Computed properties of Ni4SiGe3 (R3)

This crystal was built from CoSi (P213) by replacing 75% of the Si by Ge in an ordered pattern, then replacing Co by Ni.

Method
Structure relaxed by PBE in a DFT program. Relaxed separately: the machine-learned potential MACE-MPA-0.

Computing times, on virtual CPUs of a shared Intel Xeon (Granite Rapids) server
Method | k-points | One run
PBE | 8×8×8 | 2.5 min on 1 CPU
r2SCAN | 8×8×8 | 3.3 min on 1 CPU
MACE-MPA-0 | n/a | under 1 s on 1 CPU
One run is the wall time to compute the 8-atom cell from scratch, at fixed geometry with those k-points, plus any analysis of its bands, orbitals and charges, which differs between methods.

The density of states is a broadened average over interpolated bands, and can be 20% or more from the value at the Fermi level itself. The properties listed below are for a state with no moment on Ni.

Structure
data_Ni4SiGe3
_symmetry_space_group_name_H-M 'R3'
_symmetry_Int_Tables_number 146
_cell_length_a 6.668
_cell_length_b 6.668
_cell_length_c 8.007
_cell_angle_alpha 90
_cell_angle_beta 90
_cell_angle_gamma 120
loop_
_atom_site_label
_atom_site_fract_x
_atom_site_fract_y
_atom_site_fract_z
Ge1 0.0422 0.2712 0.1149
Si1 0 0 0.66
Ni1 0.6352 0.0683 0.2096
Ni2 0 0 0.3667

Stability
At 0 K, MACE-MPA-0 finds no imaginary vibration in a supercell of 64 atoms.

Properties
Method | Formation energy (eV/atom) | Volume per atom (Å³) | Bulk modulus (GPa) | Density of states at E_F (states/eV per atom)
PBE | −0.206 | 12.84 | n/a | 0.32
MACE-MPA-0 | −0.246 | 12.55 | 140 | n/a

It has no band gap in PBE.